Relaxed structures: MgZnO2

One point defect at a time was put into MgZnO2: O vacancy (site 4 of 6); Mg vacancy (site 2 of 3); Mg vacancy (site 3 of 3). The perfect cell has 36 atoms. Its lattice was held, and the atoms relaxed.

A neutral O vacancy (site 4 of 6) in MgZnO2 (P3m1), 36-atom cell, relaxed in PBEsol (VASP):
{"group": "P31m", "cell": {"a": 5.655, "c": 15.417}, "sites": [["Mg", "1a", 0, 0, 0.3283], ["Mg", "1a", 0, 0, 0.9987], ["Mg", "2b", "1/3", "2/3", 0.3313], ["Mg", "2b", "1/3", "2/3", 0.9976], ["Mg", "3c", 0, 0.3341, 0.4986], ["O", "1a", 0, 0, 0.1279], ["O", "1a", 0, 0, 0.7941], ["O", "2b", "1/3", "2/3", 0.1268], ["O", "2b", "1/3", "2/3", 0.4599], ["O", "2b", "1/3", "2/3", 0.7961], ["O", "3c", 0, 0.3326, 0.9625], ["O", "3c", 0, 0.3339, 0.2953], ["O", "3c", 0, 0.3351, 0.6272], ["Zn", "1a", 0, 0, 0.6646], ["Zn", "2b", "1/3", "2/3", 0.6672], ["Zn", "3c", 0, 0.332, 0.8338], ["Zn", "3c", 0, 0.3344, 0.1664]]}

A neutral Mg vacancy (site 2 of 3) in MgZnO2 (P3m1), 36-atom cell, spin-polarized, relaxed in PBEsol (VASP):
{"group": "P31m", "cell": {"a": 5.655, "c": 15.417}, "sites": [["Mg", "2b", "1/3", "2/3", 0.5041], ["Mg", "3c", 0, 0.666, 0.3299], ["Mg", "3c", 0, 0.6679, 0.9967], ["O", "1a", 0, 0, 0.2939], ["O", "1a", 0, 0, 0.6415], ["O", "1a", 0, 0, 0.9606], ["O", "2b", "1/3", "2/3", 0.2904], ["O", "2b", "1/3", "2/3", 0.6324], ["O", "2b", "1/3", "2/3", 0.9623], ["O", "3c", 0, 0.6136, 0.4545], ["O", "3c", 0, 0.664, 0.7974], ["O", "3c", 0, 0.6682, 0.1249], ["Zn", "1a", 0, 0, 0.1669], ["Zn", "1a", 0, 0, 0.8322], ["Zn", "2b", "1/3", "2/3", 0.1646], ["Zn", "2b", "1/3", "2/3", 0.8345], ["Zn", "3c", 0, 0.6697, 0.6674]]}

A neutral Mg vacancy (site 3 of 3) in MgZnO2 (P3m1), 36-atom cell, spin-polarized, relaxed in PBEsol (VASP):
{"group": "P31m", "cell": {"a": 5.655, "c": 15.417}, "sites": [["Mg", "1a", 0, 0, 0.997], ["Mg", "2b", "1/3", "2/3", 0.3336], ["Mg", "2b", "1/3", "2/3", 0.9942], ["Mg", "3c", 0, 0.3403, 0.5001], ["O", "1a", 0, 0, 0.1247], ["O", "1a", 0, 0, 0.498], ["O", "1a", 0, 0, 0.7852], ["O", "2b", "1/3", "2/3", 0.123], ["O", "2b", "1/3", "2/3", 0.4612], ["O", "2b", "1/3", "2/3", 0.7983], ["O", "3c", 0, 0.3304, 0.9593], ["O", "3c", 0, 0.3469, 0.6307], ["O", "3c", 0, 0.3644, 0.2895], ["Zn", "1a", 0, 0, 0.65], ["Zn", "2b", "1/3", "2/3", 0.6703], ["Zn", "3c", 0, 0.3251, 0.8312], ["Zn", "3c", 0, 0.3305, 0.1675]]}
